Crystal record: Al3InSe4 (Pm-3m)

Al3InSe4 was modelled from InSe (Fm-3m) by replacing 75% of the In by Al in an ordered pattern.

Method
Structure relaxed by r2SCAN in our DFT code. Relaxed separately: the hybrid HSE06 (our DFT code) and PBEsol (our DFT code).

Computing times, on virtual CPUs of a shared AMD EPYC server
Method | k-points | One run
r2SCAN (our DFT code) | 7×7×7 | 32 s on 1 CPU
r2SCAN (VASP) | 7×7×7 | not given
PBEsol (our DFT code) | 7×7×7 | 19 s on 1 CPU
r2SCAN+SOC (our DFT code) | 7×7×7 | 58 s on 1 CPU
HSE06 (our DFT code) | 6×6×6 | 52 s on 4 CPUs
RPA@r2SCAN (VASP) | n/a | not given
One run is the wall time to compute the 8-atom cell from scratch, at fixed geometry with those k-points, plus any analysis of its bands, orbitals and charges, which differs between methods. The RPA's time for a cell covers about twenty starts of its program, on the primitive cell and several k-meshes, which count as one run.

HSE06 tends to make a metal's bands too wide and its moments too large, so a GGA is often nearer to measurement. The density of states is a broadened average over interpolated bands, and can be 20% or more from the value at the Fermi level itself.

Structure
data_Al3InSe4
_symmetry_space_group_name_H-M 'Pm-3m'
_symmetry_Int_Tables_number 221
_cell_length_a 5.571
_cell_length_b 5.571
_cell_length_c 5.571
_cell_angle_alpha 90
_cell_angle_beta 90
_cell_angle_gamma 90
loop_
_atom_site_label
_atom_site_fract_x
_atom_site_fract_y
_atom_site_fract_z
Se1 0 0.5 0.5
Se2 0 0 0
Al1 0 0 0.5
In1 0.5 0.5 0.5

Properties
Formation energy (eV/atom): r2SCAN gives −0.415, HSE06 gives −0.412, PBEsol gives −0.400
Volume per atom (Å³): r2SCAN gives 21.62, HSE06 gives 21.45, PBEsol gives 21.08
Bulk modulus (GPa): HSE06 gives 63, PBEsol gives 68
Density of states within 0.4 eV of E_F (states/eV per atom): r2SCAN gives 0.41, HSE06 gives 0.35, PBEsol gives 0.44
Shear modulus (GPa): HSE06 gives 29, PBEsol gives 19
Debye temperature from elasticity (K): HSE06 gives 289, PBEsol gives 237

It has no band gap in r2SCAN, and the states at the Fermi level are mainly Al s and Se p. It has none in HSE06 either.

Stability
At 0 K, r2SCAN finds no imaginary vibration at the zone centre. Its r2SCAN energy of mixing from InSe and AlSe in the Fm-3m structure is +43 meV/atom. The RPA's numerical error is about 5 meV per atom in a crystal with a clear gap and 15 in one without, or at times three times that, so it doesn't resolve smaller differences. In RPA@r2SCAN (VASP), at the r2SCAN geometry, this crystal's formation energy from the elements is −0.490 eV/atom, and its energy of mixing from InSe and AlSe in the Fm-3m structure is 43.4 meV/atom.